Relaxed structures: Hf2TiS5Se

The amount of Sb in a sheet of Hf2TiS5Se was varied, by putting it in place of one Hf atom (next to 6 S) in cells of 27 and 18 atoms. In each cell the atoms and the in-plane lattice relaxed.

A sheet of Hf2TiS5Se, relaxed in r2SCAN:
9
Lattice="9.5204 -0.0002 0 -0.6825 3.5399 0 0 0 16.0676" pbc="T T F"
S 6.806 3.148 6.506
S 3.985 0.768 6.604
S 0.765 1.983 6.592
Hf 6.086 1.173 7.943
Hf 0.01 0.002 7.98
Ti 2.737 2.363 7.97
S 8.136 1.569 9.413
S 4.713 2.744 9.369
Se 2.114 0.408 9.552

A sheet of Hf2TiS5Se, relaxed in PBEsol:
9
Lattice="9.3702 -0.0012 0 -0.6721 3.486 0 0 0 16.0676" pbc="T T F"
S 6.698 3.099 6.494
S 3.916 0.755 6.595
S 0.757 1.954 6.572
Hf 5.988 1.155 7.948
Hf 0.013 0.002 7.977
Ti 2.692 2.327 7.966
S 8.012 1.545 9.429
S 4.632 2.701 9.387
Se 2.084 0.402 9.564

Sb substituting for Hf (next to 6 S) in a sheet of Hf2TiS5Se, 16.7% Sb, spin-polarized, relaxed in r2SCAN:
27
Lattice="8.1899 7.1142 0 -10.2477 3.5594 0 0 0 16.0676" pbc="T T F"
S -2.7 3.146 6.511
S -3.395 6.749 6.511
S 6.147 6.72 6.501
S 0.77 1.972 6.578
S 3.316 4.329 6.601
S 0.09 5.553 6.577
S 2.629 7.888 6.601
S -0.61 9.129 6.578
S -6.267 4.327 6.658
Hf 5.422 4.758 7.94
Ti 2.079 5.936 7.909
Hf 4.744 8.273 7.94
Hf 0.002 0 7.992
Ti 2.704 2.382 8.004
Hf -0.628 3.545 7.963
Sb -4.122 4.741 7.97
Hf -1.323 7.149 7.963
Ti 1.338 9.468 8.004
S -1.389 1.58 9.401
S -4.859 2.719 9.373
S -2.024 5.145 9.395
S -5.558 6.343 9.373
S 4.041 6.314 9.361
S -2.76 8.69 9.401
Se -8.155 3.963 9.567
Se 1.436 3.99 9.558
Se 0.759 7.504 9.558

Sb substituting for Hf (next to 6 S) in a sheet of Hf2TiS5Se, 16.7% Sb, spin-polarized, relaxed in PBEsol:
27
Lattice="8.0749 7.0164 0 -10.1047 3.5114 0 0 0 16.0676" pbc="T T F"
S -2.659 3.098 6.504
S 6.061 6.628 6.488
S -3.346 6.664 6.504
S 0.77 1.941 6.556
S 3.264 4.264 6.593
S 0.092 5.477 6.551
S 2.585 7.783 6.593
S -0.593 9.013 6.556
S -6.192 4.266 6.671
Hf -0.608 3.499 7.95
Hf 5.349 4.692 7.944
Ti 2.065 5.858 7.889
Hf -1.293 7.054 7.95
Hf 4.68 8.161 7.944
Ti 2.651 2.349 8.009
Sb -4.063 4.676 7.992
Hf 8.073 7.016 7.99
Ti 1.304 9.332 8.009
S -1.366 1.562 9.411
S -4.806 2.662 9.393
S -1.966 5.081 9.405
S 3.969 6.225 9.371
S -5.502 6.27 9.393
S -2.718 8.57 9.411
Se -8.047 3.908 9.581
Se 1.416 3.94 9.568
Se 0.749 7.397 9.568

Sb substituting for Hf (next to 6 S) in a sheet of Hf2TiS5Se, 25% Sb, spin-polarized, relaxed in r2SCAN:
18
Lattice="9.5886 -0.0064 0 -1.3794 7.1244 0 0 0 16.0676" pbc="T T F"
S 6.865 3.202 6.513
S 6.182 6.716 6.512
S 3.987 0.779 6.618
S 0.76 1.993 6.593
S 3.318 4.343 6.588
S 0.075 5.546 6.574
Hf 5.434 4.743 7.934
Ti 2.056 5.862 7.935
Sb 6.141 1.188 7.971
Ti 2.721 2.326 7.955
Hf -0.653 3.588 8.004
Hf -1.336 7.115 7.991
S 8.242 1.578 9.421
S 4.714 2.785 9.367
S 7.509 5.14 9.408
S 4.032 6.287 9.363
Se 2.124 0.435 9.547
Se 1.435 4.005 9.566

Sb substituting for Hf (next to 6 S) in a sheet of Hf2TiS5Se, 25% Sb, spin-polarized, relaxed in PBEsol:
18
Lattice="9.4555 -0.0091 0 -1.3623 7.0239 0 0 0 16.0676" pbc="T T F"
S 6.772 3.16 6.504
S 0.081 5.464 6.548
S 6.098 6.623 6.505
S 3.925 0.769 6.618
S 0.756 1.965 6.57
S 3.268 4.282 6.573
Hf 5.356 4.675 7.935
Ti 2.023 5.754 7.929
Sb 6.055 1.172 7.992
Ti 2.676 2.275 7.951
Hf -0.642 3.54 7.995
Hf -1.313 7.011 7.979
S 8.153 1.554 9.435
S 4.626 2.757 9.386
S 7.409 5.065 9.417
S 3.956 6.181 9.382
Se 2.09 0.442 9.561
Se 1.414 3.965 9.581
